Computed properties of Au2C2N2SeS (Pm)

This crystal was built from CuCNS (R3m) by replacing 50% of the S by Se in an ordered pattern, then replacing Cu by Au.

PBEsol: plane-wave DFT (our DFT code), gave the structure
HSE06: hybrid DFT (our DFT code), at the PBEsol geometry
r2SCAN: meta-GGA DFT (VASP), at the PBEsol geometry

Computing times, on virtual CPUs of a shared AMD EPYC server
Method | k-points | One run
PBEsol (our DFT code) | 5×7×4 | 52 s on 1 CPU
r2SCAN (VASP) | 5×7×4 | not given
SCAN0 (VASP) | 3×4×2 | not given
HSE06 (our DFT code) | 3×4×3 | 2.6 min on 1 CPU
RPA@r2SCAN (VASP) | n/a | not given
One run is the wall time to compute the 8-atom cell from scratch, at fixed geometry with those k-points, plus any analysis of its bands, orbitals and charges, which differs between methods. Semilocal runs correct the energies, forces and stresses of HSE06 (our DFT code) for a coarse k-mesh, and a single run's time leaves them out. The RPA's time for a cell covers about twenty starts of its program, on the primitive cell and several k-meshes, which count as one run.

An atom moved by 0.8 Å as the cell relaxed, so its bonds may not be those that it was built with. The formation energy's elemental references include diamond-cubic C and the S8 molecule. The HSE06 k-mesh is coarse, which can put its gap about 0.05 eV off.

The crystal is monoclinic (Pm). Its primitive cell in extended XYZ format, in Å:
8
Lattice="-2.3538 -1.359 -5.8058 -2.0493 3.5494 0 6.8839 3.9744 0.1077" pbc="T T T"
C -0.279 -0.161 -3.192
C 2.034 3.541 -3.058
N -0.21 -0.121 -2.019
N 2.027 3.537 -1.885
S -0.091 -0.052 -4.83
Se 2.375 3.738 -4.825
Au 0.642 0.37 -0.278
Au 2.96 4.075 -0.201

Method | Band gap (eV) | Formation energy (eV/atom) | Volume per atom (Å³) | Harmonic-mean electron mass (m_e)
PBEsol | 1.71 | 0.485 | 23.49 | 1.213
HSE06 | 2.84 | n/a | n/a | 1.087
r2SCAN | 2.01 | n/a | n/a | 1.132

In PBEsol the gap is indirect; the valence edge is mainly Se p and Au d. SCAN0 typically makes a semiconductor's gap 0.7 eV too wide. The hybrid SCAN0 in the program VASP disagrees on the band gap, giving 3.75 eV. The machine-learned potential PET-MAD-S 1.6 has no result, as it relaxes the crystal to another structure.

In PBEsol it is unstable against its elements. The RPA's numerical error is about 5 meV per atom in a crystal with a clear gap and 15 in one without, or at times three times that, so it doesn't resolve smaller differences. In RPA@r2SCAN (VASP), at the PBEsol geometry and so with some strain energy, this crystal's formation energy from the elements is 0.520 eV/atom.